Crystal record: MgCd6Se6Te (R3m)

The starting structure is that of CdSe (F-43m), with 1/7 of the Se replaced by Te and 1/7 of the Cd replaced by Mg in one ordered arrangement.

Method
Structure relaxed by r2SCAN in our DFT code. Also run on that structure: the hybrid HSE06 (VASP). Relaxed separately: PBEsol (our DFT code).

Computing times, on virtual CPUs of a shared AMD EPYC server
Method | k-points | One run
r2SCAN (our DFT code) | 7×7×7 | 2.9 min on 4 CPUs
PBEsol (our DFT code) | 7×7×7 | 3.3 min on 2 CPUs
r2SCAN+rVV10 (VASP) | 7×7×7 | not given
TASK (VASP) | 7×7×7 | not given
HSE06 (VASP) | 4×4×4 | not given
HISS (our DFT code) | 4×4×4 | 73 s on 8 CPUs
One run is the wall time to compute the 14-atom cell from scratch, at fixed geometry with those k-points, plus any analysis of its bands, orbitals and charges, which differs between methods.

Spin-orbit coupling is left out of the properties listed below, though the crystal holds Te.

Structure
The crystal is trigonal (R3m). Its primitive cell in extended XYZ format, in Å:
14
Lattice="-4.3686 0 0 2.1843 -3.7833 0 2.1843 1.2611 24.9345" pbc="T T T"
Mg 0 0 0.196
Se 2.184 -1.261 20.368
Se 0 -2.522 16.849
Se 0 0 13.33
Se -2.184 -1.261 9.811
Se 0 -2.522 6.293
Se 0 0 2.767
Cd 0 0 21.243
Cd 2.184 -1.261 17.713
Cd 0 -2.522 14.194
Cd 0 0 10.675
Cd -2.184 -1.261 7.156
Cd 0 -2.522 3.641
Te 0 0 24.07

Properties
Property | Method and value
Band gap (eV) | r2SCAN gives 0.99, HSE06 gives 1.43, PBEsol gives 0.43
Formation energy (eV/atom) | r2SCAN gives −0.807, PBEsol gives −0.606
Volume per atom (Å³) | r2SCAN gives 29.44, PBEsol gives 28.74
Bulk modulus (GPa) | PBEsol gives 49
Harmonic-mean electron mass (m_e) | r2SCAN gives 0.109, PBEsol gives 0.064

In r2SCAN the gap is direct; the valence edge is mainly Te p; the conduction edge is mainly Cd s and Se s. TASK in the program VASP disagrees on the band gap, giving 1.90 eV.

Stability
At 0 K, r2SCAN finds no imaginary vibration at the zone centre.